Relaxed structures: Na3AgH4O4

In Na3AgH4O4, every Ag atom was replaced by Cu or Au. Each began in the structure of Na3AgH4O4, and the atoms and the lattice relaxed within its symmetry.

Na3AgH4O4 (Cm), unstable to distortion according to a learned potential, relaxed in PBEsol (GPAW):
{"group": "Cm", "cell": {"a": 10.878, "b": 6.947, "c": 3.388, "beta": 103.71}, "sites": [["Ag", "2a", 0.0372, 0, 0.6828], ["H", "2a", 0.3213, 0, 0.0203], ["H", "2a", 0.3348, 0.5, 0.9314], ["H", "4b", 0.4154, 0.2495, 0.0262], ["Na", "2a", 0.0184, 0.5, 0.6877], ["Na", "4b", 0.218, 0.2683, 0.3343], ["O", "2a", 0.2419, 0.5, 0.8537], ["O", "2a", 0.2727, 0, 0.7383], ["O", "4b", 0.0034, 0.2522, 0.1823]]}

Na3AuH4O4 (Cm), held on the lattice of Na3AgH4O4, relaxed in PBEsol (GPAW):
{"group": "Cm", "cell": {"a": 10.879, "b": 6.947, "c": 3.388, "beta": 103.7}, "sites": [["Au", "2a", 0.0083, 0, 0.638], ["H", "2a", 0.2195, 0, 0.8394], ["H", "2a", 0.3356, 0.5, 0.9389], ["H", "4b", 0.4273, 0.1983, 0.0632], ["Na", "2a", 0.0278, 0.5, 0.6627], ["Na", "4b", 0.2352, 0.2614, 0.3527], ["O", "2a", 0.2426, 0.5, 0.8582], ["O", "2a", 0.3133, 0, 0.931], ["O", "4b", 0.0139, 0.2451, 0.15]]}
